Mo4S5Te3 (Pm)

This crystal was modelled from Mo4S5Se3 (Pm; itself made from MoS2 by substitution) by replacing Se by Te.

Structure relaxed by PBE+D3(BJ) in the program GPAW. Also run on that structure: the hybrid HSE06@PBE (GPAW) and r2SCAN (VASP). Relaxed separately: the machine-learned potential PET-MAD-S 1.6+D3(BJ).

Computing times, on virtual CPUs of a shared server
Method | k-points | One run
PBE+D3(BJ) (GPAW) | 5×9×2 | 2.7 min on 6 CPUs
r2SCAN (VASP) | 5×9×2 | not given
HSE06@PBE (GPAW) | 3×5×1 | 2.3 min on 2 CPUs
PET-MAD-S 1.6+D3(BJ) | n/a | under 1 s on 1 CPU
One run is the wall time to compute the 12-atom cell from scratch, at fixed geometry with those k-points, plus any analysis of its bands, orbitals and charges, which differs between methods.

Spin-orbit coupling is left out of the properties listed below, though the crystal holds Te. The formation energy's elemental references include the S8 molecule.

The crystal is monoclinic (Pm). Its primitive cell in extended XYZ format, in Å:
12
Lattice="5.6532 0 0.0062 0 3.2727 0 0.0143 0 12.8212" pbc="T T T"
S 0.957 1.636 8.298
S 0.967 1.636 11.384
S 1.889 0 1.413
S 3.774 0 11.324
S 4.708 1.636 1.42
Te 1.869 0 4.847
Te 3.784 0 7.94
Te 4.719 1.636 4.834
Mo 0.947 1.636 2.902
Mo 1.859 0 9.833
Mo 3.764 0 2.918
Mo 4.767 1.636 9.85

At 0 K, PET-MAD-S 1.6+D3(BJ) finds no imaginary vibration in a supercell of 24 atoms.

Property | Method and value
Band gap (eV) | PBE+D3(BJ) gives 0.20, HSE06@PBE gives 0.68, r2SCAN gives 0.31
Formation energy (eV/atom) | PBE+D3(BJ) gives −0.693, PET-MAD-S 1.6+D3(BJ) gives −0.724
Volume per atom (Å³) | PBE+D3(BJ) gives 19.77, PET-MAD-S 1.6+D3(BJ) gives 20.66
Bulk modulus (GPa) | PET-MAD-S 1.6+D3(BJ) gives 45
Harmonic-mean hole mass (m_e) | r2SCAN gives 0.84